Computed properties of Sr2KTl3O4 (Cm)

This crystal was built from SrTl2O2 (R-3m) by replacing 25% of the Tl by K in an ordered pattern.

How was it computed?
The geometry is from rVV10 (our DFT code, 420 eV cutoff) under symmetry constraints. Single-point runs followed with G0W0@PBEsol (VASP).

Computing times, on virtual CPUs of a shared Intel Xeon server
Method | k-points | One run
rVV10 (our DFT code) | 7×5×7 | 4.7 min on 1 CPU
r2SCAN+D3(BJ) (our DFT code) | 7×5×7 | 3.8 min on 1 CPU
HSE12 (our DFT code) | 4×3×4 | 3.1 min on 2 CPUs
HSE06+D3(BJ) (our DFT code) | 4×3×4 | 92 s on 2 CPUs
HSE06+D3(BJ) (VASP) | 4×3×4 | not given
G0W0@PBEsol (VASP) | 4×2×4 | not given
evGW0@r2SCAN (VASP) | 3×2×3 | not given
One run is the wall time to compute the 10-atom cell from scratch, at fixed geometry with those k-points, plus any analysis of its bands, orbitals and charges, which differs between methods. Semilocal runs correct the energies, forces and stresses of HSE06+D3(BJ) (our DFT code) for a coarse k-mesh, and a single run's time leaves them out.

The G0W0@PBEsol gap is rough, as its basis and k-mesh aren't fully converged. Spin-orbit coupling is left out of the properties listed below, though the crystal holds Tl. The geometry comes from the rVV10 functional, which tends to make lattice constants too large, by up to about 3%.

Where are the atoms?
The crystal is monoclinic (Cm). Its primitive cell in JSON:
{"lattice_angstrom": [[1.8426, -3.1915, 0.0], [5.4684, 3.1572, -0.0819], [-1.9359, 1.01, 9.1891]], "species": ["O", "O", "O", "O", "Sr", "Sr", "K", "Tl", "Tl", "Tl"], "fractional": [[0.0818, 0.7045, 0.1635], [0.5771, 0.1938, 0.1543], [0.9233, 0.3116, 0.8466], [0.4238, 0.7956, 0.8476], [0.9968, 0.002, 0.9935], [0.4996, 0.4981, 0.9993], [0.3325, 0.0958, 0.665], [0.8437, 0.5937, 0.6873], [0.6597, 0.9043, 0.3194], [0.1617, 0.4006, 0.3235]]}

What is known of its stability?
At 0 K, rVV10 finds no imaginary vibration at the zone centre. Its rVV10 energy of mixing from SrTl2O2 and SrK2O2 in the R-3m structure is −62 meV/atom.

What does the calculation predict?
Property | rVV10 | G0W0@PBEsol
Band gap (eV) | 1.49 | 2.26
Formation energy (eV/atom) | −1.751 | n/a
Volume per atom (Å³) | 21.35 | n/a
Bulk modulus (GPa) | 37 | n/a

In rVV10 the gap is indirect; the valence edge is mainly O p; the conduction edge is mainly Tl p and O p. The self-consistent evGW0@r2SCAN in the program VASP gives a band gap of 2.35 eV. The hybrid HSE06+D3(BJ) in our DFT code disagrees on the volume per atom, giving 19.82 Å³.